Relaxed structures: Ca2PbBr6

In a sheet of Ca2PbBr6, one Br atom in 18 (next to 1 Ca and 2 Pb) was replaced by S, Cl or Se. All runs used one cell of 27 atoms, in which the atoms and the in-plane lattice relaxed.

A sheet of Ca2PbBr6, relaxed in HSE06:
27
Lattice="13.0086 0 0 -6.5043 11.3492 0 0 0 16.3248" pbc="T T F"
Br -4.336 9.956 6.546
Br 0 9.956 6.546
Br 4.336 9.956 6.546
Br 0 2.622 6.603
Br 4.336 2.622 6.603
Br 8.672 2.622 6.603
Br -2.168 6.3 6.633
Br 2.168 6.3 6.633
Br 6.504 6.3 6.633
Pb 0 0 8.162
Pb 4.336 0 8.162
Pb 8.672 0 8.162
Ca -2.168 3.821 8.163
Ca 2.168 3.821 8.163
Ca 6.504 3.821 8.163
Ca 0 7.528 8.162
Ca 4.336 7.528 8.162
Ca 8.672 7.528 8.162
Br 0 5.049 9.692
Br 4.336 5.049 9.692
Br 8.672 5.049 9.692
Br -2.168 8.727 9.722
Br 2.168 8.727 9.722
Br 6.504 8.727 9.722
Br 2.168 1.393 9.779
Br 6.504 1.393 9.779
Br 10.841 1.393 9.779

A sheet of Ca2PbBr6, relaxed in PBEsol:
27
Lattice="12.7372 0 0 -6.3686 11.1299 0 0 0 16.3248" pbc="T T F"
Br -4.246 9.755 6.527
Br 0 9.755 6.527
Br 4.246 9.755 6.527
Br 0 2.575 6.591
Br 4.246 2.575 6.591
Br 8.491 2.575 6.591
Br -2.123 6.178 6.624
Br 2.123 6.178 6.624
Br 6.369 6.178 6.624
Pb 0 0 8.162
Pb 4.246 0 8.162
Pb 8.491 0 8.162
Ca -2.123 3.746 8.164
Ca 2.123 3.746 8.164
Ca 6.369 3.746 8.164
Ca 0 7.384 8.161
Ca 4.246 7.384 8.161
Ca 8.491 7.384 8.161
Br 0 4.952 9.701
Br 4.246 4.952 9.701
Br 8.491 4.952 9.701
Br -2.123 8.554 9.734
Br 2.123 8.554 9.734
Br 6.369 8.554 9.734
Br 2.123 1.375 9.798
Br 6.369 1.375 9.798
Br 10.614 1.375 9.798

A sheet of Ca2PbBr6, relaxed in r2SCAN:
27
Lattice="12.907 0 0 -6.4535 11.2774 0 0 0 16.3248" pbc="T T F"
Br -4.302 9.887 6.525
Br 0 9.887 6.525
Br 4.302 9.887 6.525
Br 0 2.609 6.587
Br 4.302 2.609 6.587
Br 8.605 2.609 6.587
Br -2.151 6.259 6.62
Br 2.151 6.259 6.62
Br 6.454 6.259 6.62
Pb 0 0 8.162
Pb 4.302 0 8.162
Pb 8.605 0 8.162
Ca -2.151 3.796 8.164
Ca 2.151 3.796 8.164
Ca 6.454 3.796 8.164
Ca 0 7.481 8.161
Ca 4.302 7.481 8.161
Ca 8.605 7.481 8.161
Br 0 5.018 9.705
Br 4.302 5.018 9.705
Br 8.605 5.018 9.705
Br -2.151 8.668 9.738
Br 2.151 8.668 9.738
Br 6.454 8.668 9.738
Br 2.151 1.391 9.8
Br 6.454 1.391 9.8
Br 10.756 1.391 9.8

S substituting for Br (next to 1 Ca and 2 Pb) in a sheet of Ca2PbBr6, 1 in 18, spin-polarized, relaxed in HSE06:
27
Lattice="12.9394 0 0 -6.4697 11.2767 0 0 0 16.3248" pbc="T T F"
Br -4.273 9.864 6.504
Br 4.273 9.864 6.504
Br 0 2.636 6.56
Br 4.328 2.591 6.593
Br 8.612 2.591 6.593
Br 6.47 6.262 6.634
Br -2.142 6.292 6.653
Br 2.142 6.292 6.653
S 0 10.013 6.773
Pb -2.051 11.221 8.091
Pb 2.051 11.221 8.091
Pb 6.47 11.272 8.086
Ca -2.152 3.794 8.155
Ca 2.152 3.794 8.155
Ca 6.47 3.796 8.159
Ca 0 7.545 8.208
Ca 4.314 7.487 8.178
Ca 8.626 7.487 8.178
Br 2.173 1.336 9.722
Br 10.766 1.336 9.722
Br 0 5.014 9.704
Br 4.316 5.002 9.705
Br 8.624 5.002 9.705
Br 6.47 8.706 9.72
Br 6.47 1.325 9.778
Br -2.195 8.705 9.779
Br 2.195 8.705 9.779

S substituting for Br (next to 1 Ca and 2 Pb) in a sheet of Ca2PbBr6, 1 in 18, spin-polarized, relaxed in PBEsol:
27
Lattice="12.6317 0 0 -6.3159 11.0543 0 0 0 16.3248" pbc="T T F"
Br 0 2.597 6.538
Br -4.132 9.679 6.486
Br 4.132 9.679 6.486
Br 4.218 2.522 6.596
Br 8.414 2.522 6.596
Br 6.316 6.128 6.614
Br -2.098 6.154 6.619
Br 2.098 6.154 6.619
S 0 9.809 6.743
Pb 0 0.018 8.089
Pb -1.986 10.972 8.102
Pb 1.986 10.972 8.102
Ca -2.098 3.722 8.162
Ca 2.098 3.722 8.162
Ca 6.316 3.71 8.172
Ca 4.209 7.336 8.164
Ca 8.423 7.336 8.164
Ca 0 7.407 8.169
Br 0 4.938 9.71
Br 4.209 4.916 9.717
Br 8.422 4.916 9.717
Br 6.316 8.536 9.716
Br 2.082 1.326 9.757
Br 10.55 1.326 9.757
Br 6.316 1.351 9.841
Br -2.141 8.507 9.793
Br 2.141 8.507 9.793

S substituting for Br (next to 1 Ca and 2 Pb) in a sheet of Ca2PbBr6, 1 in 18, spin-polarized, relaxed in r2SCAN:
27
Lattice="12.8374 0 0 -6.4187 11.197 0 0 0 16.3248" pbc="T T F"
Br 0 2.628 6.539
Br -4.233 9.785 6.478
Br 4.233 9.785 6.478
Br 4.288 2.571 6.581
Br 8.549 2.571 6.581
Br -2.127 6.247 6.637
Br 2.127 6.247 6.637
Br 6.419 6.211 6.621
S 0 9.952 6.763
Pb 0 0.004 8.081
Pb -2.037 11.129 8.087
Pb 2.037 11.129 8.087
Ca -2.132 3.77 8.159
Ca 2.132 3.77 8.159
Ca 6.419 3.762 8.162
Ca 4.281 7.431 8.176
Ca 8.556 7.431 8.176
Ca 0 7.501 8.198
Br 0 4.989 9.717
Br 4.283 4.966 9.719
Br 8.555 4.966 9.719
Br 6.419 8.646 9.731
Br 2.132 1.339 9.752
Br 6.419 1.317 9.8
Br 10.706 1.339 9.752
Br -2.181 8.635 9.797
Br 2.181 8.635 9.797

Cl substituting for Br (next to 1 Ca and 2 Pb) in a sheet of Ca2PbBr6, 1 in 18, relaxed in HSE06:
27
Lattice="12.9994 0 0 -6.4997 11.3249 0 0 0 16.3248" pbc="T T F"
Br -4.33 9.927 6.526
Br 4.33 9.927 6.526
Br 0 2.624 6.586
Br 4.335 2.62 6.589
Br 8.664 2.62 6.589
Br -2.16 6.305 6.631
Br 2.16 6.305 6.631
Br 6.5 6.288 6.625
Cl 0 9.898 6.773
Ca -2.166 3.818 8.149
Ca 2.166 3.818 8.149
Pb 6.5 11.32 8.134
Ca 6.5 3.81 8.154
Ca 0 7.548 8.168
Ca 4.335 7.512 8.159
Ca 8.665 7.512 8.159
Pb -2.16 11.312 8.151
Pb 2.16 11.312 8.151
Br 0 5.043 9.683
Br 4.333 5.034 9.687
Br 8.667 5.034 9.687
Br -2.189 8.718 9.738
Br 2.189 8.718 9.738
Br 6.5 8.717 9.715
Br 2.178 1.377 9.755
Br 6.5 1.384 9.773
Br 10.821 1.377 9.755

Cl substituting for Br (next to 1 Ca and 2 Pb) in a sheet of Ca2PbBr6, 1 in 18, relaxed in PBEsol:
27
Lattice="12.7287 0 0 -6.3644 11.108 0 0 0 16.3248" pbc="T T F"
Br -4.241 9.728 6.509
Br 4.241 9.728 6.509
Br 0 2.576 6.576
Br 4.245 2.574 6.578
Br 8.484 2.574 6.578
Br -2.115 6.181 6.622
Br 2.115 6.181 6.622
Br 6.364 6.166 6.618
Cl 0 9.704 6.745
Pb -2.115 11.097 8.148
Pb 2.115 11.097 8.148
Pb 6.364 11.104 8.138
Ca -2.121 3.743 8.152
Ca 2.121 3.743 8.152
Ca 6.364 3.736 8.157
Ca 0 7.403 8.164
Ca 4.245 7.369 8.159
Ca 8.484 7.369 8.159
Br 0 4.948 9.692
Br 4.242 4.938 9.697
Br 8.486 4.938 9.697
Br -2.141 8.547 9.746
Br 2.141 8.547 9.746
Br 6.364 8.545 9.729
Br 2.134 1.359 9.776
Br 6.364 1.365 9.791
Br 10.595 1.359 9.776

Cl substituting for Br (next to 1 Ca and 2 Pb) in a sheet of Ca2PbBr6, 1 in 18, relaxed in r2SCAN:
27
Lattice="12.8969 0 0 -6.4485 11.2539 0 0 0 16.3248" pbc="T T F"
Br -4.295 9.858 6.505
Br 4.295 9.858 6.505
Br 0 2.611 6.57
Br 4.302 2.608 6.573
Br 8.595 2.608 6.573
Br 6.448 6.248 6.613
Br -2.142 6.264 6.619
Br 2.142 6.264 6.619
Cl 0 9.829 6.749
Pb -2.142 11.242 8.149
Pb 2.142 11.242 8.149
Pb 6.448 11.25 8.134
Ca -2.149 3.793 8.151
Ca 2.149 3.793 8.151
Ca 6.448 3.787 8.156
Ca 0 7.498 8.17
Ca 4.3 7.465 8.158
Ca 8.597 7.465 8.158
Br 0 5.01 9.698
Br 4.298 5.004 9.701
Br 8.599 5.004 9.701
Br 6.448 8.659 9.731
Br 2.161 1.374 9.776
Br 6.448 1.381 9.793
Br 10.736 1.374 9.776
Br -2.17 8.661 9.753
Br 2.17 8.661 9.753

Se substituting for Br (next to 1 Ca and 2 Pb) in a sheet of Ca2PbBr6, 1 in 18, spin-polarized, relaxed in HSE06:
27
Lattice="12.9388 0 0 -6.4694 11.3244 0 0 0 16.3248" pbc="T T F"
Br -4.264 9.904 6.515
Br 4.264 9.904 6.515
Se 0 10 6.523
Br 0 2.648 6.576
Br 4.326 2.621 6.606
Br 8.612 2.621 6.606
Br -2.148 6.299 6.665
Br 2.148 6.299 6.665
Br 6.469 6.296 6.651
Pb -2.06 11.297 8.106
Pb 2.06 11.297 8.106
Pb 6.469 11.319 8.085
Ca -2.155 3.805 8.172
Ca 2.155 3.805 8.172
Ca 6.469 3.825 8.172
Ca 0 7.527 8.221
Ca 4.308 7.522 8.188
Ca 8.631 7.522 8.188
Br 2.162 1.342 9.731
Br 10.777 1.342 9.731
Br 0 5.018 9.725
Br 4.314 5.034 9.717
Br 8.625 5.034 9.717
Br 6.469 8.751 9.72
Br 6.469 1.349 9.785
Br -2.17 8.743 9.765
Br 2.17 8.743 9.765

Se substituting for Br (next to 1 Ca and 2 Pb) in a sheet of Ca2PbBr6, 1 in 18, spin-polarized, relaxed in PBEsol:
27
Lattice="12.6488 0 0 -6.3244 11.0806 0 0 0 16.3248" pbc="T T F"
Br -4.156 9.697 6.492
Br 4.156 9.697 6.492
Se 0 9.802 6.543
Br 0 2.603 6.559
Br 4.217 2.551 6.598
Br 8.432 2.551 6.598
Br -2.095 6.164 6.644
Br 2.095 6.164 6.644
Br 6.324 6.15 6.629
Pb 0 0.012 8.095
Pb -2.008 11.017 8.086
Pb 2.008 11.017 8.086
Ca -2.103 3.727 8.178
Ca 2.103 3.727 8.178
Ca 6.324 3.724 8.176
Ca 0 7.388 8.213
Ca 4.213 7.356 8.177
Ca 8.436 7.356 8.177
Br 0 4.926 9.738
Br 4.217 4.93 9.725
Br 8.432 4.93 9.725
Br 6.324 8.559 9.724
Br 2.095 1.322 9.759
Br 6.324 1.348 9.818
Br 10.554 1.322 9.759
Br -2.137 8.545 9.787
Br 2.137 8.545 9.787

Se substituting for Br (next to 1 Ca and 2 Pb) in a sheet of Ca2PbBr6, 1 in 18, spin-polarized, relaxed in r2SCAN:
27
Lattice="12.8395 0 0 -6.4197 11.2382 0 0 0 16.3248" pbc="T T F"
Br -4.236 9.82 6.489
Br 4.236 9.82 6.489
Se 0 9.944 6.528
Br 0 2.634 6.559
Br 4.286 2.601 6.59
Br 8.554 2.601 6.59
Br 6.42 6.242 6.635
Br -2.13 6.253 6.651
Br 2.13 6.253 6.651
Pb 0 0 8.089
Pb -2.047 11.197 8.093
Pb 2.047 11.197 8.093
Ca -2.136 3.779 8.176
Ca 2.136 3.779 8.176
Ca 6.42 3.788 8.169
Ca 0 7.482 8.217
Ca 4.278 7.462 8.186
Ca 8.562 7.462 8.186
Br 0 4.99 9.738
Br 4.283 4.993 9.729
Br 8.556 4.993 9.729
Br 6.42 8.68 9.737
Br 2.133 1.342 9.76
Br 6.42 1.335 9.798
Br 10.707 1.342 9.76
Br -2.161 8.672 9.784
Br 2.161 8.672 9.784
